Crystal record: Mn5Fe (Cmmm)

The starting structure is a calculated one from the Alexandria database (agm002345355). Relaxed with PBEsol (VASP) in place of PBEsol (our DFT code), this cell has proportions that differ by 2%, so its geometry is uncertain.

Method
The geometry is from r2SCAN (our DFT code, 500 eV cutoff) under symmetry constraints. Values from the hybrid HSE06 (our DFT code) and the machine-learned potential PET-OMat-S follow a separate relaxation.

Computing times, on virtual CPUs of a shared AMD EPYC server
Method | k-points | One run
r2SCAN (our DFT code) | 12×12×12 | 2.3 min on 2 CPUs
r2SCAN (our DFT code, second run) | 12×12×12 | 96 s on 2 CPUs
HSE06 (our DFT code) | 10×10×10 | 74 s on 16 CPUs
HSE12s (our DFT code) | 10×10×10 | 2.1 min on 16 CPUs
PET-OMat-S | n/a | under 1 s on 1 CPU
PBEsol+DMFT (w2dynamics) | 10×10×10 | not given
One run is the wall time to compute the 6-atom cell from scratch, at fixed geometry with those k-points, plus any analysis of its bands, orbitals and charges, which differs between methods. DMFT's k-points and times are for primitive cells, which can have fewer atoms, and one run covers its bands and all the iterations of its loop.

r2SCAN tends to overstate a metal's moments. The formation energy's elemental references include antiferromagnetic fcc Mn. HSE06 tends to make a metal's bands too wide and its moments too large, so a GGA is often nearer to measurement. Bulk Mn5Fe was computed with parallel spins. At its relaxed geometry under PBEsol, one antiparallel start ends within 15 meV per magnetic atom, so the true order is left open. That test may not hold for r2SCAN, which finds much larger moments. A review of the runs doubts the bulk modulus, spin moment per atom, volume per atom and formation energy from r2SCAN (our DFT code) and PBEsol (our DFT code), as the run may have ended in a false, metastable or unconverged electronic or spin state.

Properties
Method | Formation energy (eV/atom) | Spin moment per atom (μB) | Volume per atom (Å³) | Bulk modulus (GPa)
r2SCAN | 0.192 | 3.66 | 14.87 | 86
HSE06 | 0.237 | 3.97 | 16.45 | n/a
PET-OMat-S | −0.015 | n/a | 11.29 | 154

It has no band gap in r2SCAN, and the states at the Fermi level are mainly Mn d. It has none in HSE06 or HSE12s either. The hybrid HSE12s in our DFT code disagrees on the volume per atom, giving 18.16 Å³. Dynamical mean-field theory (PBEsol+DMFT in w2dynamics; U = 6.6 eV and J = 0.82 eV on Fe d; U = 6 eV and J = 0.76 eV on Mn d) describes the paramagnet at 600 K. Such results depend on U and J. The paramagnet is a bad metal, in which d electrons of Mn scatter too strongly to form quasiparticles, so it has no mass enhancement. It has unscreened d moments of up to 3.6 μB.

Stability
At 0 K, PBEsol in our DFT code finds no imaginary vibration at the zone centre. In r2SCAN it is unstable against its elements.

Structure
data_Mn5Fe
_symmetry_space_group_name_H-M 'Cmmm'
_symmetry_Int_Tables_number 65
_cell_length_a 3.887
_cell_length_b 11.74
_cell_length_c 3.91
_cell_angle_alpha 90
_cell_angle_beta 90
_cell_angle_gamma 90
loop_
_atom_site_label
_atom_site_fract_x
_atom_site_fract_y
_atom_site_fract_z
Mn1 0 0 0
Mn2 0 0.3381 0
Mn3 0 0.16 0.5
Fe1 0 0.5 0.5